Crystal record: Sc2Hf5ZrN2 (Amm2)

This crystal was derived from ScZr3N (Cmcm; itself made from Hf3AlN by substitution) by replacing 83.3% of the Zr by Hf in an ordered pattern.

How was it computed?
VASP relaxed the cell in PBEsol, with PBE PAW potentials (N, Sc_sv, Zr_sv, Hf_pv), a 520 eV cutoff, Gaussian smearing of 0.1 eV. A copy was also relaxed with the machine-learned potential PET-OMat-S.

Computing times, on virtual CPUs of a shared server
Method | k-points | One run
PBEsol (VASP) | 11×11×4 | 3.7 min on 6 CPUs
PET-OMat-S | n/a | under 1 s on 1 CPU
One run is the wall time to compute the 10-atom cell from scratch, at fixed geometry with those k-points, plus any analysis of its bands, orbitals and charges, which differs between methods.

The density of states is a broadened average over interpolated bands, and can be 20% or more from the value at the Fermi level itself. A review of the runs doubts the density of states, as the average over energy may be far from the value at the Fermi level itself, and can even change the other way.

Where are the atoms?
The crystal is orthorhombic (Amm2). Its primitive cell in extended XYZ format, in Å:
10
Lattice="1.5824 -5.9912 0 1.5824 5.9912 0 0 0 9.5027" pbc="T T T"
N 1.582 5.99 9.476
N 1.582 5.99 4.778
Sc 1.582 2.98 7.127
Sc 1.582 -2.994 2.376
Hf 1.582 -1.479 9.411
Hf 1.582 1.479 0.066
Hf 1.582 -1.479 4.844
Hf 1.582 1.479 4.685
Hf 1.582 -5.858 7.127
Zr 1.582 5.877 2.376

What does the calculation predict?
Property | Method and value
Formation energy (eV/atom) | PBEsol gives −0.814, PET-OMat-S gives −0.722
Volume per atom (Å³) | PBEsol gives 18.02, PET-OMat-S gives 18.64
Bulk modulus (GPa) | PET-OMat-S gives 110
Density of states within 0.4 eV of E_F (states/eV per atom) | PBEsol gives 0.66

It has no band gap in PBEsol, and the states at the Fermi level are mainly Hf d and Sc d.

What is known of its stability?
At 0 K, PET-OMat-S finds no imaginary vibration in a supercell of 40 atoms. Its PBEsol energy of mixing from ScZr3N and ScHf3N in the Cmcm structure is −8 meV/atom.